Relaxed structures from a DFT study of interstitial Mn in ZnInGaO4 (R3m)

They can include metastable forms and reference structures, such as a clean host or a free molecule. Learned potentials proposed many of the starting structures, and made any amorphous part.

A periodic cell (Ga9In9MnO36Zn9, charge +3, atomic moments summing to 3.9 μB), relaxed in r2SCAN:
64
Lattice="-4.966 -8.6013 0 4.966 -8.6013 0 -1.6553 -4.7785 8.5883" pbc="T T T"
Zn 1.743 -8.261 0.138
Zn -0.214 -11.726 0.155
Zn -1.456 -3.009 0.174
O 0.234 -9.688 0.278
O 1.654 -12.387 0.491
O 3.225 -9.597 0.457
O -3.309 -9.548 0.529
O -1.656 -6.705 0.532
O -0.003 -15.297 0.553
O -1.823 -12.503 0.622
O 1.642 -6.486 0.627
O 0.113 -3.888 0.625
O -1.556 -8.663 2.344
O -0.018 -11.471 2.38
O 3.324 -11.475 2.433
O 1.647 -8.574 2.377
O -0.016 -17.23 2.489
Ga 0.002 -15.296 2.505
O 1.673 -14.33 2.51
Ga 1.658 -12.424 2.517
Ga -3.283 -9.552 2.491
Ga 3.295 -9.565 2.511
Ga -1.641 -6.724 2.495
O -1.652 -14.332 2.624
Ga -1.699 -12.42 2.581
O -3.318 -11.44 2.59
Ga 0.059 -9.589 2.574
Ga 1.636 -6.646 2.587
O -0.026 -5.742 2.599
Ga 0.026 -3.837 2.595
O -1.717 -18.154 4.455
O -3.323 -15.359 4.512
O 0.013 -15.302 4.465
O -4.978 -12.415 4.512
O -1.606 -12.363 4.504
O 1.63 -12.368 4.453
O 0.05 -9.581 4.47
O -3.246 -9.486 4.465
O -1.678 -6.782 4.471
In -0.01 -17.253 5.385
In -1.694 -14.299 5.387
In 1.694 -14.298 5.382
In -3.311 -11.453 5.548
In -1.595 -8.633 5.514
In -0.01 -5.738 5.549
In 0.013 -11.453 5.588
In 3.311 -11.464 5.567
In 1.654 -8.611 5.591
O -3.282 -13.393 6.578
O -4.964 -10.469 6.575
O -1.659 -10.479 6.607
O 1.662 -10.506 6.631
O -0.021 -7.655 6.609
O -1.692 -4.798 6.573
O -1.533 -16.193 6.692
O 0.02 -13.462 6.672
O 1.367 -16.08 6.767
Mn -0.066 -15.241 7.709
Zn -3.275 -13.407 8.542
Zn -4.957 -10.535 8.537
Zn -1.654 -4.788 8.535
Zn -3.283 -19.125 8.579
Zn -1.703 -10.506 8.559
Zn -0.028 -7.61 8.562

A periodic cell (Ga9In9MnO36Zn9, charge +1, atomic moments summing to 4 μB), relaxed in r2SCAN:
64
Lattice="-4.966 -8.6013 0 4.966 -8.6013 0 -1.6553 -4.7785 8.5883" pbc="T T T"
Zn -3.311 -11.455 0.015
Zn 0.004 -11.469 0.034
Zn -1.664 -8.615 0.009
O 0.033 -15.306 0.443
O 3.334 -9.589 0.43
O 1.628 -6.678 0.438
O -1.654 -12.45 0.527
O 1.671 -12.44 0.509
O 0.028 -9.543 0.534
O -1.621 -6.706 0.544
O 0.025 -3.853 0.544
O -3.323 -9.549 0.564
Ga 0.098 -15.253 2.338
Ga 3.333 -9.676 2.32
Ga 1.574 -6.639 2.332
O -1.646 -14.394 2.438
O 1.728 -8.579 2.45
O -0.042 -17.184 2.475
O 1.697 -14.331 2.469
Ga -1.648 -12.445 2.508
Ga 1.657 -12.429 2.49
O -3.288 -11.469 2.5
O 0.003 -11.468 2.464
O 3.325 -11.515 2.468
Ga -3.314 -9.556 2.523
Ga 0.029 -9.549 2.513
O -1.641 -8.625 2.508
Ga -1.636 -6.715 2.504
O -0.015 -5.728 2.518
Ga 0.029 -3.832 2.505
Mn -1.651 -16.28 3.913
O -0.002 -15.294 4.444
O -4.953 -12.428 4.443
O 1.662 -12.433 4.427
O -1.649 -6.7 4.442
O -1.649 -18.177 4.459
O -3.295 -15.297 4.453
O -1.642 -12.477 4.453
O -3.34 -9.543 4.463
O 0.059 -9.539 4.458
In 1.68 -14.333 5.502
In -3.302 -11.482 5.478
In 0.012 -11.476 5.473
In 3.317 -11.501 5.507
In -1.641 -8.602 5.474
In -0.008 -5.732 5.505
In 0.111 -17.269 5.769
In -1.658 -14.227 5.755
In 1.554 -8.659 5.786
O -1.651 -10.514 6.524
O -1.649 -4.787 6.545
O -1.648 -16.251 6.607
O -3.362 -13.36 6.624
O 0.06 -13.358 6.586
O -4.955 -10.586 6.599
O 1.664 -10.586 6.595
O -3.248 -7.621 6.595
O -0.05 -7.608 6.629
Zn 0.017 -13.381 8.534
Zn -4.907 -10.534 8.55
Zn -1.685 -10.502 8.472
Zn 1.666 -10.53 8.545
Zn -3.27 -7.702 8.543
Zn -1.621 -4.8 8.476

A periodic cell (Ga9In9MnO36Zn9, charge +5), relaxed in r2SCAN:
64
Lattice="-4.966 -8.6013 0 4.966 -8.6013 0 -1.6553 -4.7785 8.5883" pbc="T T T"
Zn -0.296 -11.667 0.12
Zn 1.682 -8.253 0.127
Zn -1.379 -3.019 0.19
O 0.284 -9.723 0.309
O 1.648 -12.16 0.358
O 3.092 -9.676 0.371
O -0.011 -15.286 0.523
O -3.322 -9.58 0.516
O -1.642 -6.669 0.515
O -1.832 -12.515 0.63
O 1.644 -6.495 0.628
O 0.144 -3.906 0.65
O -1.571 -8.649 2.284
O -0.062 -17.247 2.378
O 1.663 -14.252 2.369
O -0.013 -11.477 2.359
O 3.322 -11.476 2.418
O 1.657 -8.583 2.361
Ga -0.001 -15.289 2.473
Ga -3.296 -9.567 2.477
Ga 0.04 -9.579 2.536
Ga -1.64 -6.695 2.476
Ga -1.694 -12.431 2.598
Ga 1.651 -12.378 2.577
O -3.308 -11.455 2.625
Ga 3.273 -9.575 2.57
Ga 1.642 -6.651 2.598
O -0.01 -5.741 2.624
Ga 0.042 -3.846 2.637
O -1.65 -14.338 2.652
O 0.068 -15.325 4.433
O 0.034 -9.575 4.424
O -3.264 -9.479 4.444
O -1.699 -6.766 4.443
O -1.713 -18.151 4.496
O -3.305 -15.382 4.53
O -1.572 -12.382 4.531
O 1.62 -12.378 4.499
O -4.992 -12.407 4.554
In 0.003 -17.26 5.401
In -1.673 -14.325 5.379
In 1.707 -14.307 5.407
In -1.6 -8.632 5.469
In -3.303 -11.456 5.561
In 3.317 -11.471 5.639
In 0.008 -11.413 5.556
In 1.614 -8.631 5.558
In -0.004 -5.745 5.56
O -3.26 -13.407 6.599
O -1.647 -10.472 6.592
O 1.641 -10.501 6.626
O -4.951 -10.443 6.611
O -0.032 -7.67 6.591
O -1.704 -4.825 6.609
O -1.377 -16.096 6.753
O 1.354 -16.073 6.803
O 0.007 -13.701 6.761
Mn 0.007 -15.296 7.813
Zn -3.334 -13.366 8.549
Zn -1.684 -10.504 8.537
Zn -0.021 -7.626 8.536
Zn -3.293 -19.127 8.572
Zn -4.957 -10.498 8.572
Zn -1.662 -4.794 8.569

A periodic cell (Ga9In9MnO36Zn9, charge +5, atomic moments summing to 2 μB), relaxed in r2SCAN:
64
Lattice="-4.966 -8.6013 0 4.966 -8.6013 0 -1.6553 -4.7785 8.5883" pbc="T T T"
Zn -1.65 -8.598 0.017
Zn -0.297 -11.646 0.137
Zn 1.66 -8.255 0.14
Zn -1.34 -3.046 0.161
O 0.224 -9.686 0.35
O 1.665 -12.176 0.365
O 3.102 -9.687 0.37
O -0.024 -15.272 0.514
O -3.322 -9.582 0.499
O -1.64 -6.664 0.501
O -1.829 -12.521 0.632
O 1.656 -6.49 0.631
O 0.183 -3.927 0.659
O -1.592 -8.64 2.236
O -0.059 -17.251 2.327
O 1.667 -14.258 2.335
O -0.019 -11.492 2.383
O 3.336 -11.484 2.423
O 1.663 -8.572 2.386
Ga -0.011 -15.282 2.481
Ga -3.315 -9.575 2.495
Ga 0.051 -9.587 2.504
Ga -1.644 -6.676 2.491
O -1.655 -14.334 2.642
Ga -1.695 -12.437 2.609
Ga 1.659 -12.378 2.557
O -3.304 -11.451 2.614
Ga 3.271 -9.582 2.551
Ga 1.647 -6.647 2.607
O -0.011 -5.747 2.614
Ga 0.048 -3.849 2.64
O 0.065 -15.329 4.419
O 0.001 -9.561 4.401
O -3.263 -9.477 4.442
O -1.697 -6.771 4.442
O -1.701 -18.145 4.484
O -3.308 -15.355 4.546
O -1.599 -12.393 4.547
O 1.622 -12.391 4.49
O -4.977 -12.42 4.555
In 0.008 -17.248 5.418
In -1.67 -14.327 5.405
In 1.701 -14.319 5.421
In 0 -11.414 5.532
In -1.62 -8.622 5.508
In 1.606 -8.628 5.524
In -3.31 -11.456 5.581
In 3.318 -11.473 5.616
In -0.008 -5.742 5.582
O -4.958 -10.453 6.607
O -1.647 -10.478 6.597
O 1.635 -10.496 6.6
O -0.023 -7.671 6.596
O -1.698 -4.816 6.618
O -3.28 -13.398 6.654
O -1.386 -16.103 6.759
O 1.42 -16.109 6.78
O 0.01 -13.681 6.759
Mn 0.018 -15.301 7.812
Zn -1.668 -10.51 8.546
Zn 1.664 -10.515 8.546
Zn -0.007 -7.636 8.545
Zn -0.009 -19.078 8.563
Zn 3.28 -13.379 8.577

A periodic cell (Ga9In9MnO36Zn9, charge +2, atomic moments summing to 4.8 μB), relaxed in r2SCAN:
64
Lattice="-4.966 -8.6013 0 4.966 -8.6013 0 -1.6553 -4.7785 8.5883" pbc="T T T"
Zn -1.439 -2.99 0.138
Zn -0.213 -11.608 0.158
Zn 1.668 -8.345 0.161
O 1.659 -12.368 0.49
O -3.321 -9.553 0.537
O 0.078 -9.602 0.468
O 3.264 -9.587 0.491
O -1.664 -6.683 0.537
O 0.003 -15.292 0.552
O -1.783 -12.508 0.611
O 1.663 -6.535 0.611
O 0.12 -3.892 0.615
O -0.018 -11.482 2.419
O 3.335 -11.481 2.443
O -1.624 -8.618 2.417
O 1.659 -8.576 2.419
O -0.012 -17.215 2.509
Ga 0.006 -15.293 2.507
O 1.661 -14.316 2.507
Ga 1.659 -12.411 2.508
Ga -3.297 -9.555 2.504
Ga 0.014 -9.564 2.522
Ga 3.303 -9.565 2.508
Ga -1.65 -6.701 2.503
O -1.646 -14.339 2.616
Ga -1.687 -12.43 2.573
O -3.309 -11.452 2.56
Ga 1.646 -6.657 2.573
O -0.013 -5.742 2.56
Ga 0.034 -3.841 2.585
O -1.703 -18.167 4.453
O -3.331 -15.337 4.498
O 0.019 -15.3 4.479
O -4.968 -12.421 4.506
O -1.625 -12.383 4.498
O 1.639 -12.378 4.452
O 0.017 -9.566 4.453
O -3.266 -9.536 4.462
O -1.652 -6.739 4.461
In 0.002 -17.258 5.397
In -1.698 -14.31 5.405
In 1.707 -14.306 5.398
In -1.643 -8.606 5.545
In -3.308 -11.458 5.562
In 0.005 -11.452 5.564
In 3.31 -11.47 5.557
In 1.643 -8.611 5.564
In -0.009 -5.74 5.561
O -3.292 -13.39 6.588
O -4.973 -10.481 6.579
O -1.65 -10.499 6.611
O 1.657 -10.512 6.609
O -0.008 -7.654 6.611
O -1.684 -4.787 6.582
O -1.6 -16.225 6.656
O 0.009 -13.437 6.658
O -3.369 -7.61 6.665
Mn -0.014 -15.282 7.622
Zn -4.963 -10.506 8.542
Zn -1.659 -4.784 8.543
Zn -3.281 -19.131 8.555
Zn -3.298 -13.388 8.561
Zn -1.682 -10.521 8.564
Zn -0.005 -7.619 8.564

A periodic cell (Ga9In9MnO36Zn9, charge +4, atomic moments summing to 2.9 μB), relaxed in r2SCAN:
64
Lattice="-4.966 -8.6013 0 4.966 -8.6013 0 -1.6553 -4.7785 8.5883" pbc="T T T"
Zn -0.298 -11.646 0.138
Zn 1.66 -8.251 0.138
Zn -1.345 -3.046 0.144
O 0.228 -9.688 0.334
O 1.663 -12.177 0.366
O 3.099 -9.687 0.364
O -0.007 -15.286 0.531
O -3.32 -9.574 0.519
O -1.646 -6.673 0.519
O -1.827 -12.521 0.635
O 1.653 -6.491 0.635
O 0.169 -3.92 0.666
O -1.583 -8.642 2.316
O -0.064 -17.249 2.38
O 1.664 -14.254 2.382
O -0.015 -11.481 2.379
O 3.326 -11.475 2.429
O 1.66 -8.579 2.38
Ga -0.005 -15.287 2.483
Ga -3.3 -9.562 2.48
Ga 0.037 -9.577 2.517
Ga -1.645 -6.696 2.481
Ga -1.694 -12.431 2.598
Ga 1.655 -12.376 2.556
O -3.304 -11.449 2.628
Ga 3.271 -9.578 2.557
Ga 1.643 -6.651 2.599
O -0.013 -5.748 2.628
Ga 0.043 -3.846 2.632
O -1.655 -14.334 2.651
O 0.056 -15.323 4.43
O 0.026 -9.571 4.421
O -3.268 -9.484 4.448
O -1.696 -6.763 4.448
O -1.711 -18.145 4.494
O -3.307 -15.378 4.533
O -4.99 -12.41 4.542
O -1.579 -12.382 4.534
O 1.617 -12.382 4.494
In 0.008 -17.251 5.411
In -1.678 -14.323 5.385
In 1.702 -14.317 5.41
In 0.005 -11.413 5.548
In -1.613 -8.625 5.481
In 1.611 -8.631 5.548
In -3.31 -11.458 5.558
In 3.317 -11.47 5.617
In -0.007 -5.74 5.557
O -3.272 -13.401 6.583
O -4.958 -10.454 6.6
O -1.647 -10.475 6.594
O 1.64 -10.502 6.62
O -0.027 -7.67 6.594
O -1.7 -4.812 6.599
O -1.393 -16.105 6.754
O 1.411 -16.105 6.775
O 0.008 -13.676 6.755
Mn 0.01 -15.296 7.811
Zn -3.321 -13.373 8.539
Zn -1.681 -10.513 8.546
Zn -0.012 -7.624 8.546
Zn -3.287 -19.127 8.57
Zn -4.957 -10.496 8.559
Zn -1.663 -4.793 8.558

A periodic cell (Ga9In9MnO36Zn9, charge +3, atomic moments summing to 3.8 μB), relaxed in r2SCAN:
64
Lattice="-4.966 -8.6013 0 4.966 -8.6013 0 -1.6553 -4.7785 8.5883" pbc="T T T"
Zn 4.772 -8.736 0.121
Zn 1.701 -14.121 0.172
Mn -1.525 -8.877 0.256
O 0.117 -15.369 0.461
O -1.617 -12.456 0.545
O -3.32 -9.556 0.483
O -1.703 -6.793 0.487
O 1.707 -6.72 0.547
O 1.723 -12.305 0.62
O 3.237 -9.688 0.623
O 0.149 -9.605 0.555
O 0.018 -3.888 0.567
O -1.598 -8.728 2.26
O 0.023 -17.249 2.42
O -1.581 -14.392 2.446
O 1.699 -14.353 2.421
Ga 0.051 -15.335 2.529
Ga -1.607 -12.485 2.517
O -3.269 -11.506 2.493
O 0.032 -11.51 2.522
Ga -3.325 -9.621 2.549
Ga -1.633 -6.738 2.502
Ga 1.718 -6.727 2.519
O 0.022 -5.814 2.484
Ga 0.051 -3.894 2.522
Ga 1.7 -12.433 2.575
Ga 0.11 -9.633 2.609
Ga 3.331 -9.607 2.576
O 1.699 -8.63 2.555
O 3.382 -11.522 2.682
O -1.65 -6.802 4.428
O -1.573 -18.145 4.502
O 0.064 -15.354 4.456
O -3.23 -15.301 4.492
O -4.85 -12.524 4.511
O -1.623 -12.519 4.491
O 1.667 -12.524 4.494
O -3.258 -9.555 4.455
O 0.012 -9.593 4.504
In -3.209 -11.481 5.431
In 3.318 -11.492 5.363
In 0.032 -5.865 5.443
In 1.689 -14.4 5.541
In 0.052 -17.226 5.571
In -1.58 -14.402 5.561
In 0.046 -11.524 5.585
In -1.61 -8.662 5.612
In 1.704 -8.642 5.575
O -1.602 -16.282 6.628
O 0.05 -13.443 6.61
O -4.899 -10.639 6.644
O -1.642 -10.588 6.611
O 1.728 -10.572 6.577
O -3.261 -7.683 6.605
O 0.036 -7.677 6.608
O -1.521 -4.786 6.646
O -3.346 -13.462 6.9
Zn -4.97 -12.393 7.593
Zn -3.253 -19.152 8.547
Zn -3.231 -7.698 8.545
Zn -1.627 -16.302 8.583
Zn 0.074 -13.371 8.556
Zn -1.625 -10.593 8.58
Zn 0.021 -7.74 8.569

A periodic cell (Ga9In9MnO36Zn9, charge +2, atomic moments summing to 4.7 μB), relaxed in r2SCAN:
64
Lattice="-4.966 -8.6013 0 4.966 -8.6013 0 -1.6553 -4.7785 8.5883" pbc="T T T"
Mn -1.347 -14.392 0.124
Zn -3.299 -11.26 0.119
Zn -0.208 -5.851 0.144
O -1.67 -12.383 0.501
O 1.657 -12.426 0.532
O 0.027 -9.54 0.542
O 3.314 -9.549 0.527
O 1.66 -6.59 0.458
O 0.071 -3.868 0.46
O 0.207 -15.417 0.629
O -3.292 -9.447 0.596
O -1.759 -6.776 0.6
O -1.594 -14.341 2.399
O -3.303 -11.456 2.428
O 3.354 -11.481 2.414
O -0.004 -5.748 2.417
Ga -1.646 -12.412 2.507
Ga 1.688 -12.423 2.499
O 0.015 -11.473 2.515
Ga 3.325 -9.565 2.495
Ga 0.025 -9.546 2.495
O 1.682 -8.557 2.469
Ga 1.68 -6.655 2.494
Ga 0.022 -3.831 2.514
O 0.002 -17.226 2.571
Ga 0.07 -15.325 2.583
O 1.683 -14.317 2.567
Ga -3.307 -9.539 2.558
O -1.64 -8.61 2.589
Ga -1.669 -6.703 2.565
O -3.303 -15.239 4.443
O -4.942 -12.44 4.445
O -1.691 -12.439 4.444
O -1.654 -18.205 4.454
O 0.005 -15.287 4.497
O 1.718 -12.407 4.459
O -3.312 -9.611 4.492
O 0.031 -9.554 4.451
O -1.605 -6.66 4.495
In 0.015 -11.52 5.366
In -1.685 -8.583 5.409
In 1.709 -8.569 5.401
In 0.003 -17.211 5.54
In 3.336 -11.477 5.529
In -1.638 -14.333 5.566
In 1.669 -14.329 5.552
In -3.315 -11.486 5.55
In 0.018 -5.723 5.553
O -1.667 -16.255 6.575
O -3.302 -13.383 6.604
O 0.011 -13.339 6.573
O -4.967 -10.522 6.599
O -1.569 -10.483 6.638
O 1.566 -10.449 6.628
O -3.288 -7.657 6.579
O -1.637 -4.771 6.598
O 0.015 -7.762 6.655
Zn -0.015 -9.61 7.609
Zn -1.626 -16.223 8.537
Zn 0.025 -13.339 8.538
Zn -3.295 -7.646 8.549
Zn -3.281 -13.407 8.558
Zn -4.939 -10.491 8.552
Zn -1.66 -4.812 8.552

A periodic cell (Ga9In9MnO36Zn9, charge +5), relaxed in r2SCAN:
64
Lattice="-4.966 -8.6013 0 4.966 -8.6013 0 -1.6553 -4.7785 8.5883" pbc="T T T"
Zn -3.244 -11.597 0.032
Zn 0.132 -5.751 0.029
Zn 1.674 -14.114 0.13
Zn 4.745 -8.761 0.127
Mn -1.535 -8.697 0.172
O -0.119 -9.519 0.263
O 0.154 -15.406 0.434
O -1.585 -12.513 0.55
O -3.096 -9.452 0.455
O -1.652 -6.969 0.457
O 1.745 -6.745 0.548
O 1.697 -12.303 0.62
O 3.191 -9.687 0.62
O 0.018 -3.852 0.58
O 0.065 -17.314 2.336
O 1.762 -14.38 2.338
O -1.538 -8.695 2.294
O -3.255 -11.481 2.425
O 0.019 -5.806 2.424
Ga 0.097 -15.376 2.497
O -1.55 -14.423 2.48
Ga -1.597 -12.49 2.516
O 0.017 -11.428 2.461
O 1.599 -8.675 2.462
Ga 1.716 -6.747 2.513
Ga 0.049 -3.87 2.536
Ga 1.679 -12.43 2.563
Ga -3.254 -9.61 2.621
Ga 3.299 -9.612 2.564
Ga -1.598 -6.747 2.618
O 3.364 -11.524 2.709
Ga 0.046 -9.614 2.838
O 0.127 -15.396 4.408
O -1.6 -18.102 4.473
O -3.252 -15.326 4.482
O -4.85 -12.518 4.525
O -1.621 -12.501 4.484
O 1.613 -12.544 4.472
O -3.23 -9.565 4.498
O -1.629 -6.802 4.494
O 0.012 -9.594 4.663
In 3.291 -11.485 5.265
In -1.533 -14.437 5.409
In -3.2 -11.479 5.49
In 0.039 -5.867 5.487
In 0.056 -17.242 5.566
In 1.692 -14.412 5.561
In 0.04 -11.546 5.664
In -1.615 -8.654 5.73
In 1.716 -8.639 5.665
O -1.583 -16.245 6.61
O 0.01 -13.489 6.604
O 1.772 -10.609 6.577
O -3.291 -7.685 6.631
O -4.904 -10.6 6.663
O -1.639 -10.601 6.682
O 0.059 -7.656 6.682
O -1.578 -4.831 6.658
O -3.432 -13.337 6.937
Zn -5.136 -12.359 7.498
Zn -3.217 -19.189 8.537
Zn -1.641 -16.355 8.541
Zn 0.065 -13.373 8.534
Zn -3.247 -7.701 8.554

A periodic cell (Ga9In9MnO36Zn9, charge +5, atomic moments summing to 1.9 μB), relaxed in r2SCAN:
64
Lattice="-4.966 -8.6013 0 4.966 -8.6013 0 -1.6553 -4.7785 8.5883" pbc="T T T"
Zn 0.151 -5.748 0.026
Zn 1.722 -3.02 0.031
Zn 1.647 -14.091 0.126
Zn 4.72 -8.761 0.124
Mn -1.558 -8.681 0.235
O 0.148 -15.408 0.435
O -0.095 -9.527 0.381
O -1.583 -12.52 0.544
O -3.081 -9.502 0.454
O -1.602 -6.952 0.458
O 1.754 -6.744 0.542
O 1.703 -12.288 0.617
O 3.189 -9.711 0.617
O 0.016 -3.855 0.587
O 0.067 -17.316 2.315
O 1.763 -14.379 2.316
O -1.58 -8.67 2.301
O -3.251 -11.485 2.415
O 0.016 -11.443 2.45
O 1.619 -8.666 2.449
O 0.023 -5.813 2.416
Ga 0.093 -15.373 2.496
O -1.551 -14.423 2.48
Ga -1.591 -12.499 2.515
Ga 1.728 -6.747 2.514
Ga 0.056 -3.879 2.543
Ga 1.676 -12.432 2.56
Ga -3.274 -9.622 2.634
Ga 3.304 -9.613 2.561
Ga -1.6 -6.726 2.635
O 3.368 -11.529 2.728
Ga 0.053 -9.612 2.762
O 0.126 -15.394 4.408
O -1.588 -18.093 4.466
O -3.251 -15.317 4.483
O 1.61 -12.557 4.466
O -4.832 -12.53 4.53
O -1.629 -12.505 4.484
O -3.238 -9.566 4.502
O -1.633 -6.792 4.502
O 0.008 -9.587 4.606
In 3.292 -11.482 5.243
In -1.538 -14.434 5.444
In -3.195 -11.476 5.49
In 0.045 -5.874 5.487
In 0.048 -17.231 5.577
In 1.677 -14.408 5.574
In 0.038 -11.541 5.638
In 1.717 -8.637 5.639
In -1.609 -8.657 5.707
O -1.59 -16.247 6.621
O 0.009 -13.476 6.616
O 1.77 -10.606 6.553
O -3.281 -7.69 6.621
O -4.905 -10.604 6.664
O -1.638 -10.596 6.673
O 0.057 -7.659 6.675
O -1.573 -4.828 6.658
O -3.422 -13.342 6.976
Zn -5.147 -12.351 7.5
Zn -3.222 -19.189 8.516
Zn -3.238 -7.717 8.544
Zn -1.649 -16.314 8.566
Zn 0.039 -13.391 8.562

A periodic cell (Ga9In9MnO36Zn9, charge +2, atomic moments summing to 4.7 μB), relaxed in r2SCAN:
64
Lattice="-4.966 -8.6013 0 4.966 -8.6013 0 -1.6553 -4.7785 8.5883" pbc="T T T"
Zn 4.808 -8.751 0.134
Zn 1.696 -14.155 0.156
Mn -1.421 -8.878 0.153
O 0.104 -15.374 0.482
O -1.621 -12.462 0.544
O -3.323 -9.579 0.501
O -1.689 -6.775 0.49
O 1.69 -6.733 0.544
O 1.713 -12.344 0.616
O 0.248 -9.707 0.649
O 3.253 -9.673 0.617
O 0.026 -3.89 0.557
O 0.027 -17.25 2.448
O -1.59 -14.396 2.437
O 1.697 -14.363 2.442
O -1.585 -8.689 2.418
Ga 0.05 -15.339 2.534
Ga -1.61 -12.482 2.512
O -3.268 -11.502 2.502
Ga -3.282 -9.598 2.527
Ga -1.633 -6.76 2.508
Ga 1.707 -6.734 2.511
O 0.017 -5.808 2.499
Ga 0.038 -3.879 2.507
Ga 1.693 -12.445 2.579
O 0.033 -11.536 2.575
O 3.357 -11.512 2.619
Ga 0.102 -9.636 2.608
Ga 3.333 -9.603 2.578
O 1.713 -8.627 2.59
O -1.575 -18.163 4.513
O -3.23 -15.31 4.472
O 0.054 -15.343 4.468
O -4.911 -12.483 4.464
O -1.614 -12.515 4.471
O 1.683 -12.52 4.509
O -3.283 -9.558 4.465
O 0.034 -9.602 4.519
O -1.663 -6.761 4.456
In -3.225 -11.488 5.402
In 3.313 -11.489 5.417
In 0.034 -5.835 5.404
In -1.605 -14.384 5.547
In 0.047 -17.228 5.574
In 1.687 -14.394 5.564
In 0.034 -11.523 5.571
In -1.616 -8.651 5.584
In 1.699 -8.633 5.567
O -1.61 -16.275 6.624
O -3.379 -13.369 6.646
O 0.036 -13.437 6.616
O -1.646 -10.574 6.593
O 1.711 -10.565 6.593
O -3.271 -7.685 6.623
O 0.034 -7.663 6.592
O -4.917 -10.648 6.663
O -1.519 -4.772 6.662
Zn -4.906 -12.451 7.618
Zn -3.261 -19.162 8.563
Zn -1.623 -16.32 8.58
Zn 0.06 -13.397 8.568
Zn -1.636 -10.591 8.559
Zn -3.246 -7.699 8.574
Zn 0.024 -7.716 8.556

A periodic cell (Ga9In9MnO36Zn9, charge +4, atomic moments summing to 2.9 μB), relaxed in r2SCAN:
64
Lattice="-4.966 -8.6013 0 4.966 -8.6013 0 -1.6553 -4.7785 8.5883" pbc="T T T"
Zn -3.263 -11.554 0.004
Zn 0.075 -5.785 0.005
Zn 1.637 -14.133 0.139
Zn 4.76 -8.735 0.134
Mn -1.496 -8.743 0.282
O 0.101 -15.377 0.457
O -1.609 -12.47 0.544
O 0.059 -9.59 0.505
O -3.209 -9.443 0.465
O -1.712 -6.919 0.462
O 1.703 -6.746 0.545
O 1.718 -12.323 0.611
O 3.228 -9.698 0.617
O 0.027 -3.871 0.566
O -1.566 -8.696 2.288
O 0.037 -17.273 2.386
O -1.585 -14.399 2.445
O 1.722 -14.373 2.372
O -3.265 -11.478 2.443
O 0.004 -5.816 2.432
Ga 0.052 -15.347 2.515
Ga -1.605 -12.485 2.514
O 0.034 -11.494 2.493
O 1.676 -8.65 2.519
Ga 1.713 -6.739 2.515
Ga 0.054 -3.883 2.522
Ga 1.697 -12.443 2.567
Ga -3.298 -9.603 2.579
Ga 3.327 -9.614 2.572
Ga -1.63 -6.736 2.577
O 3.378 -11.529 2.685
Ga 0.1 -9.637 2.672
O 0.078 -15.36 4.434
O -1.577 -18.137 4.491
O -3.244 -15.304 4.485
O -4.834 -12.532 4.513
O -1.629 -12.51 4.484
O 1.651 -12.538 4.483
O -3.244 -9.551 4.47
O 0.007 -9.589 4.547
O -1.647 -6.796 4.466
In 3.308 -11.492 5.33
In -3.202 -11.472 5.447
In -1.572 -14.409 5.528
In 0.037 -5.87 5.454
In 0.047 -17.226 5.565
In 1.68 -14.402 5.557
In 0.042 -11.531 5.603
In 1.711 -8.642 5.6
In -1.609 -8.656 5.662
O -1.596 -16.272 6.622
O 0.034 -13.453 6.611
O -1.647 -10.591 6.64
O 1.736 -10.584 6.573
O -3.276 -7.687 6.612
O 0.048 -7.659 6.64
O -1.534 -4.801 6.646
O -4.903 -10.645 6.654
O -3.31 -13.423 6.957
Zn -5.021 -12.418 7.545
Zn 1.7 -10.561 8.543
Zn -3.237 -7.711 8.547
Zn -1.63 -16.33 8.566
Zn 0.073 -13.392 8.55

A periodic cell (Ga9In9MnO36Zn9, charge +2, atomic moments summing to 4.7 μB), relaxed in r2SCAN:
64
Lattice="-4.966 -8.6013 0 4.966 -8.6013 0 -1.6553 -4.7785 8.5883" pbc="T T T"
Zn 0.072 -11.544 0.011
Zn -1.591 -8.641 0.008
Zn 0.064 -5.807 0.005
Zn 1.689 -2.959 0.008
Mn -4.667 -8.807 0.15
Zn -1.599 -14.169 0.173
Zn 1.51 -8.788 0.17
O -0.003 -15.36 0.521
O 3.338 -9.573 0.522
O 1.78 -6.797 0.499
O 1.708 -12.487 0.579
O -1.595 -12.36 0.641
O -0.056 -9.692 0.641
O -1.612 -6.753 0.569
O 0.043 -3.881 0.569
O -3.06 -9.736 0.681
O 0.09 -17.288 2.443
Ga 0.041 -15.365 2.538
O -1.602 -14.382 2.463
O 1.696 -14.418 2.533
Ga 1.712 -12.49 2.531
O 3.373 -11.512 2.537
Ga 3.364 -9.606 2.539
O 1.692 -8.675 2.463
Ga -1.587 -6.754 2.535
O 0.085 -5.818 2.456
Ga 0.059 -3.902 2.536
Ga -1.611 -12.465 2.605
O -3.269 -11.555 2.617
O 0.057 -11.536 2.631
Ga -3.204 -9.653 2.631
Ga 0.029 -9.628 2.605
O -1.589 -8.646 2.621
Ga 1.723 -6.764 2.554
O -1.613 -18.17 4.485
O -3.243 -15.365 4.488
O 0.003 -15.374 4.483
O -4.917 -12.539 4.498
O -1.616 -12.539 4.538
O 1.717 -12.495 4.49
O -3.266 -9.618 4.544
O 0.091 -9.586 4.538
O -1.561 -6.727 4.498
In 1.701 -14.451 5.423
In 0.011 -11.51 5.449
In 3.404 -11.501 5.423
In 0.053 -17.268 5.607
In -1.615 -14.412 5.592
In -3.267 -11.539 5.591
In -1.6 -8.654 5.59
In 1.713 -8.647 5.595
In 0.066 -5.808 5.565
O -1.606 -16.307 6.646
O -3.271 -13.454 6.643
O -4.945 -10.591 6.617
O -1.59 -10.584 6.622
O -3.262 -7.676 6.614
O 0.056 -7.693 6.644
O 0.138 -13.403 6.688
O 1.715 -10.669 6.687
O -1.713 -4.778 6.67
Zn 1.695 -12.48 7.642
Zn -4.919 -10.579 8.581
Zn -3.259 -7.702 8.578
